Relaxed structures: Ca3RuO6

One point defect at a time was put into Ca3RuO6: O vacancy (site 1 of 2); Cu interstitial. The perfect cell has 40 atoms. Its lattice was held, and the atoms relaxed.

Ca3RuO6 (R-3), spin-polarized, relaxed in r2SCAN+D3(BJ)-ATM:
{"group": "R-3", "cell": {"a": 9.307, "c": 10.831}, "sites": [["Ca", "18f", 0.0424, 0.2695, 0.2022], ["O", "18f", 0.0261, 0.1844, 0.403], ["O", "18f", 0.0271, 0.1794, 0.8963], ["Ru", "3a", 0, 0, 0], ["Ru", "3b", 0, 0, 0.5]]}

A neutral O vacancy (site 1 of 2) in Ca3RuO6 (R-3), 40-atom cell, spin-polarized, relaxed in r2SCAN:
39
Lattice="-4.6649 2.6933 -7.2404 0 5.3866 7.2404 4.6649 2.6933 -7.2404" pbc="T T T"
O -0.963 4.821 -10.312
O 1.652 5.041 -10.001
Ru 0.068 5.227 -8.903
O 0.768 6.81 -8.344
O -1.568 5.638 -7.965
O 0.53 3.803 -7.926
Ru 0.03 10.718 -7.238
O 3.066 2.817 -6.179
O -3.678 3.861 -6.084
O 0.596 9.287 -6.103
Ca 1.426 7.245 -5.873
Ca -2.305 5.683 -5.763
Ca 3.728 4.941 -5.582
Ca 0.889 3.109 -5.53
Ca -1.456 8.919 -5.051
Ca -2.374 2.328 -4.974
O 1.597 5.199 -4.785
O -0.563 6.864 -4.767
O -0.956 4.145 -4.68
Ru 0.05 5.428 -3.628
O 0.673 3.953 -2.498
O -1.544 5.633 -2.513
Ca -3.726 6.141 -2.361
O 0.955 6.645 -2.415
Ca 2.44 8.349 -2.18
Ca 1.447 1.866 -2.097
Ca -1.408 3.58 -1.584
Ca 2.243 5.097 -1.266
O 3.775 6.787 -1.211
Ca -0.856 7.294 -1.179
O -3.033 7.886 -1.141
O -0.592 1.488 -1.04
O -1.092 4.24 0.569
O 1.596 5.147 0.83
O -0.579 6.956 0.944
Ru -0.041 5.342 1.857
O 0.455 3.669 2.746
O -1.657 5.518 2.869
O 1.024 6.492 3.035

A neutral O vacancy (site 1 of 2) in Ca3RuO6 (R-3), 40-atom cell, spin-polarized, relaxed in PBEsol:
39
Lattice="-4.641 2.6795 -7.2009 0 5.359 7.2009 4.641 2.6795 -7.2009" pbc="T T T"
O -0.964 4.777 -10.26
O 1.649 5.016 -9.954
Ru 0.068 5.198 -8.856
O 0.767 6.782 -8.298
O 0.537 3.775 -7.878
O -1.567 5.609 -7.92
Ru 0.028 10.665 -7.199
O 3.048 2.808 -6.141
O -3.654 3.847 -6.052
O 0.594 9.235 -6.07
Ca 1.425 7.207 -5.823
Ca -2.291 5.657 -5.728
Ca 3.714 4.919 -5.555
Ca 0.882 3.093 -5.498
Ca -2.361 2.315 -4.953
Ca -1.451 8.873 -5.032
O 1.596 5.167 -4.757
O -0.955 4.12 -4.659
O -0.56 6.833 -4.738
Ru 0.049 5.398 -3.607
O 0.666 3.927 -2.48
O -1.542 5.608 -2.496
O 0.956 6.612 -2.398
Ca -3.712 6.108 -2.342
Ca 2.428 8.31 -2.17
Ca 1.441 1.855 -2.082
Ca -1.408 3.565 -1.577
Ca 2.226 5.07 -1.259
O 3.749 6.75 -1.202
Ca -0.848 7.264 -1.18
O -3.019 7.844 -1.138
O -0.591 1.487 -1.036
O -1.087 4.217 0.565
O 1.598 5.118 0.823
O -0.579 6.926 0.931
Ru -0.039 5.315 1.845
O 0.457 3.646 2.735
O -1.656 5.495 2.856
O 1.019 6.464 3.018

A neutral O vacancy (site 1 of 2) in Ca3RuO6 (R-3), 40-atom cell, spin-polarized, relaxed in r2SCAN+D3(BJ)-ATM:
39
Lattice="-4.6536 2.6868 -7.2209 0 5.3735 7.2209 4.6536 2.6868 -7.2209" pbc="T T T"
O -0.963 4.817 -10.287
O 1.648 5.032 -9.976
Ru 0.068 5.217 -8.878
O 0.768 6.798 -8.316
O 0.532 3.792 -7.902
O -1.565 5.623 -7.939
Ru 0.03 10.691 -7.218
O 3.054 2.809 -6.163
O -3.667 3.852 -6.066
O 0.593 9.261 -6.084
Ca 1.421 7.225 -5.864
Ca -2.301 5.67 -5.745
Ca 3.718 4.927 -5.568
Ca 0.887 3.099 -5.513
Ca -2.369 2.321 -4.962
Ca -1.454 8.897 -5.033
O 1.596 5.186 -4.775
O -0.561 6.85 -4.756
O -0.955 4.133 -4.666
Ru 0.051 5.416 -3.619
O 0.675 3.941 -2.492
O -1.541 5.621 -2.507
Ca -3.717 6.125 -2.355
O 0.955 6.631 -2.408
Ca 2.434 8.331 -2.171
Ca 1.445 1.862 -2.088
Ca -1.404 3.571 -1.583
Ca 2.242 5.083 -1.265
O 3.765 6.768 -1.21
Ca -0.852 7.28 -1.178
O -3.023 7.866 -1.138
O -0.592 1.489 -1.037
O -1.087 4.229 0.563
O 1.594 5.137 0.826
O -0.581 6.941 0.941
Ru -0.042 5.328 1.852
O 0.454 3.656 2.739
O -1.658 5.499 2.862
O 1.018 6.475 3.033

A neutral Cu interstitial in Ca3RuO6 (R-3), 40-atom cell, spin-polarized, relaxed in r2SCAN:
41
Lattice="-4.6649 2.6933 -7.2404 0 5.3866 7.2404 4.6649 2.6933 -7.2404" pbc="T T T"
O -0.938 4.109 -10.159
O 1.607 5.215 -10.058
O -0.561 6.886 -10.097
Ru -0.015 5.387 -9.035
O -1.624 5.629 -8.043
O 0.499 3.879 -7.948
O 1.026 6.569 -7.903
O 3.103 2.847 -6.301
O 0.595 9.262 -6.277
O -3.684 3.878 -6.17
Ca -2.273 5.692 -5.853
Ca 0.868 3.201 -5.809
Ca 1.474 7.183 -5.765
Ca 3.843 4.759 -5.069
Ca -1.404 8.928 -5.091
Ca -2.375 2.354 -5.031
O -0.953 4.13 -4.756
O 1.6 5.124 -4.734
O -0.574 6.805 -4.749
Ru 0.034 5.361 -3.626
O 0.639 3.926 -2.509
O 0.983 6.633 -2.515
O -1.461 5.539 -2.442
Ca 1.51 1.846 -2.269
Ca -3.617 5.671 -2.021
Ca 2.159 8.537 -2.02
Ca 2.354 5.068 -1.512
O 3.783 6.898 -1.54
Ca -0.869 7.554 -1.495
Ca -1.354 3.52 -1.372
O -3.076 7.851 -1.251
O -0.534 1.446 -1.24
Ru -4.603 8.084 -0.123
O 1.628 5.16 0.679
O -0.6 6.84 0.699
O -0.966 4.042 0.83
Ru 0.066 5.405 1.697
O 1.045 6.657 2.812
O 0.78 3.784 2.91
O -1.678 5.697 2.93
Cu -0.485 4.694 3.902

A neutral Cu interstitial in Ca3RuO6 (R-3), 40-atom cell, spin-polarized, relaxed in PBEsol:
41
Lattice="-4.641 2.6795 -7.2009 0 5.359 7.2009 4.641 2.6795 -7.2009" pbc="T T T"
O -0.935 4.087 -10.105
O 1.614 5.189 -10.013
O -0.56 6.861 -10.049
Ru -0.013 5.362 -8.989
O -1.627 5.602 -7.997
O 0.504 3.856 -7.899
O 1.022 6.54 -7.861
O 3.088 2.833 -6.25
O 0.592 9.212 -6.23
O -3.66 3.863 -6.135
Ca 0.862 3.178 -5.777
Ca -2.262 5.67 -5.827
Ca 1.47 7.144 -5.731
Ca -1.404 8.88 -5.063
Ca -2.362 2.344 -5.008
Ca 3.827 4.737 -5.044
O -0.951 4.11 -4.735
O 1.595 5.094 -4.716
O -0.572 6.777 -4.735
Ru 0.034 5.334 -3.612
O 0.635 3.899 -2.495
O 0.984 6.603 -2.512
O -1.457 5.518 -2.43
Ca 1.503 1.832 -2.244
Ca -3.602 5.643 -2.017
Ca 2.15 8.501 -2.014
Ca 2.339 5.037 -1.506
O 3.76 6.859 -1.497
Ca -0.857 7.517 -1.484
Ca -1.351 3.503 -1.375
O -0.533 1.439 -1.224
O -3.056 7.804 -1.233
Ru -4.583 8.035 -0.116
O 1.619 5.142 0.672
O -0.592 6.803 0.689
O -0.961 4.016 0.819
Ru 0.061 5.37 1.705
O 1.04 6.627 2.806
O 0.78 3.778 2.88
O -1.664 5.67 2.89
Cu -0.505 4.646 3.894

A neutral Cu interstitial in Ca3RuO6 (R-3), 40-atom cell, spin-polarized, relaxed in r2SCAN+D3(BJ)-ATM:
41
Lattice="-4.6536 2.6868 -7.2209 0 5.3735 7.2209 4.6536 2.6868 -7.2209" pbc="T T T"
O -0.932 4.097 -10.135
O -0.563 6.872 -10.072
O 1.606 5.207 -10.033
Ru -0.015 5.374 -9.011
O -1.624 5.613 -8.021
O 0.498 3.87 -7.923
O 1.022 6.553 -7.877
O 3.093 2.842 -6.284
O 0.595 9.237 -6.26
O -3.672 3.871 -6.156
Ca 0.865 3.191 -5.793
Ca -2.268 5.679 -5.837
Ca 1.472 7.167 -5.746
Ca 3.835 4.747 -5.056
Ca -1.402 8.907 -5.079
Ca -2.369 2.348 -5.02
O -0.953 4.119 -4.744
O 1.598 5.11 -4.721
O -0.574 6.791 -4.736
Ru 0.034 5.348 -3.617
O 0.637 3.914 -2.501
O 0.984 6.619 -2.508
O -1.458 5.526 -2.434
Ca 1.508 1.842 -2.262
Ca -3.608 5.656 -2.013
Ca 2.153 8.518 -2.013
Ca 2.348 5.055 -1.507
O 3.772 6.879 -1.531
Ca -0.866 7.537 -1.492
Ca -1.352 3.51 -1.368
O -3.068 7.83 -1.253
O -0.533 1.443 -1.243
Ru -4.592 8.064 -0.124
O 1.625 5.151 0.675
O -0.604 6.823 0.695
O -0.963 4.027 0.827
Ru 0.065 5.391 1.694
O 1.041 6.644 2.806
O 0.784 3.775 2.904
O -1.676 5.682 2.923
Cu -0.481 4.682 3.895
